Relaxed structures: BaOsF6

In BaOsF6, one Ba atom in 4 was replaced by K, Sr or La. All runs used one cell of 32 atoms, in which the atoms and the lattice relaxed.

BaOsF6 (R-3m), spin-polarized, relaxed in r2SCAN:
{"group": "R-3m", "cell": {"a": 7.544, "c": 7.194}, "sites": [["Ba", "3a", 0, 0, 0], ["F", "18h", 0.0939, 0.547, 0.3279], ["Os", "3b", 0, 0, 0.5]]}

K substituting for Ba in BaOsF6 (R-3m), 1 in 4, spin-polarized, relaxed in r2SCAN:
{"group": "R-3m", "cell": {"a": 7.533, "c": 29.007}, "sites": [["Ba", "3b", 0, 0, 0.5], ["Ba", "6c", 0, 0, 0.2505], ["F", "18h", 0.0917, 0.5459, 0.5787], ["F", "18h", 0.0939, 0.547, 0.8326], ["F", "18h", 0.0974, 0.5487, 0.0815], ["F", "18h", 0.0992, 0.5496, 0.3327], ["K", "3a", 0, 0, 0], ["Os", "6c", 0, 0, 0.1259], ["Os", "6c", 0, 0, 0.374]]}

K substituting for Ba in BaOsF6 (R-3m), 1 in 4, spin-polarized, relaxed in PBEsol:
{"group": "R-3m", "cell": {"a": 7.511, "c": 28.958}, "sites": [["Ba", "3b", 0, 0, 0.5], ["Ba", "6c", 0, 0, 0.2508], ["F", "18h", 0.0923, 0.5461, 0.5782], ["F", "18h", 0.0945, 0.5472, 0.8336], ["F", "18h", 0.0984, 0.5492, 0.0818], ["F", "18h", 0.1004, 0.5502, 0.3336], ["K", "3a", 0, 0, 0], ["Os", "6c", 0, 0, 0.1267], ["Os", "6c", 0, 0, 0.3739]]}

K substituting for Ba in BaOsF6 (R-3m), 1 in 4, spin-polarized, relaxed in r2SCAN+D3(BJ)-ATM:
{"group": "R-3m", "cell": {"a": 7.511, "c": 28.884}, "sites": [["Ba", "3b", 0, 0, 0.5], ["Ba", "6c", 0, 0, 0.2504], ["F", "18h", 0.0914, 0.5457, 0.5791], ["F", "18h", 0.0935, 0.5467, 0.8325], ["F", "18h", 0.0967, 0.5483, 0.0817], ["F", "18h", 0.0983, 0.5492, 0.3327], ["K", "3a", 0, 0, 0], ["Os", "6c", 0, 0, 0.1257], ["Os", "6c", 0, 0, 0.3741]]}

Sr substituting for Ba in BaOsF6 (R-3m), 1 in 4, spin-polarized, relaxed in r2SCAN:
{"group": "R-3m", "cell": {"a": 7.48, "c": 28.594}, "sites": [["Ba", "3b", 0, 0, 0.5], ["Ba", "6c", 0, 0, 0.2506], ["F", "18h", 0.0889, 0.5444, 0.3302], ["F", "18h", 0.0911, 0.5456, 0.083], ["F", "18h", 0.0951, 0.5476, 0.8305], ["F", "18h", 0.0976, 0.5488, 0.5867], ["Os", "6c", 0, 0, 0.1223], ["Os", "6c", 0, 0, 0.376], ["Sr", "3a", 0, 0, 0]]}

Sr substituting for Ba in BaOsF6 (R-3m), 1 in 4, spin-polarized, relaxed in PBEsol:
{"group": "R-3m", "cell": {"a": 7.447, "c": 28.523}, "sites": [["Ba", "3b", 0, 0, 0.5], ["Ba", "6c", 0, 0, 0.2508], ["F", "18h", 0.0905, 0.5453, 0.331], ["F", "18h", 0.0921, 0.546, 0.0836], ["F", "18h", 0.0965, 0.5483, 0.8314], ["F", "18h", 0.0988, 0.5494, 0.587], ["Os", "6c", 0, 0, 0.1225], ["Os", "6c", 0, 0, 0.376], ["Sr", "3a", 0, 0, 0]]}

Sr substituting for Ba in BaOsF6 (R-3m), 1 in 4, spin-polarized, relaxed in r2SCAN+D3(BJ)-ATM:
{"group": "R-3m", "cell": {"a": 7.458, "c": 28.5}, "sites": [["Ba", "3b", 0, 0, 0.5], ["Ba", "6c", 0, 0, 0.2506], ["F", "18h", 0.0881, 0.5441, 0.3302], ["F", "18h", 0.0905, 0.5453, 0.0831], ["F", "18h", 0.0946, 0.5473, 0.8306], ["F", "18h", 0.0971, 0.5485, 0.5868], ["Os", "6c", 0, 0, 0.1223], ["Os", "6c", 0, 0, 0.376], ["Sr", "3a", 0, 0, 0]]}

La substituting for Ba in BaOsF6 (R-3m), 1 in 4, spin-polarized, relaxed in r2SCAN:
{"group": "R-3m", "cell": {"a": 7.41, "c": 28.688}, "sites": [["Ba", "3b", 0, 0, 0.5], ["Ba", "6c", 0, 0, 0.2489], ["F", "18h", 0.0819, 0.541, 0.3283], ["F", "18h", 0.0881, 0.544, 0.0842], ["F", "18h", 0.0977, 0.5488, 0.8301], ["F", "18h", 0.1019, 0.5509, 0.5922], ["La", "3a", 0, 0, 0], ["Os", "6c", 0, 0, 0.1202], ["Os", "6c", 0, 0, 0.3775]]}

La substituting for Ba in BaOsF6 (R-3m), 1 in 4, spin-polarized, relaxed in PBEsol:
{"group": "R-3m", "cell": {"a": 7.382, "c": 28.502}, "sites": [["Ba", "3b", 0, 0, 0.5], ["Ba", "6c", 0, 0, 0.2494], ["F", "18h", 0.0826, 0.5413, 0.3287], ["F", "18h", 0.0877, 0.5439, 0.0847], ["F", "18h", 0.0987, 0.5494, 0.8306], ["F", "18h", 0.1023, 0.5512, 0.5926], ["La", "3a", 0, 0, 0], ["Os", "6c", 0, 0, 0.1202], ["Os", "6c", 0, 0, 0.3776]]}

La substituting for Ba in BaOsF6 (R-3m), 1 in 4, spin-polarized, relaxed in r2SCAN+D3(BJ)-ATM:
{"group": "R-3m", "cell": {"a": 7.391, "c": 28.603}, "sites": [["Ba", "3b", 0, 0, 0.5], ["Ba", "6c", 0, 0, 0.2491], ["F", "18h", 0.0814, 0.5407, 0.3285], ["F", "18h", 0.0876, 0.5438, 0.0842], ["F", "18h", 0.0973, 0.5486, 0.8304], ["F", "18h", 0.1014, 0.5507, 0.5921], ["La", "3a", 0, 0, 0], ["Os", "6c", 0, 0, 0.1204], ["Os", "6c", 0, 0, 0.3774]]}
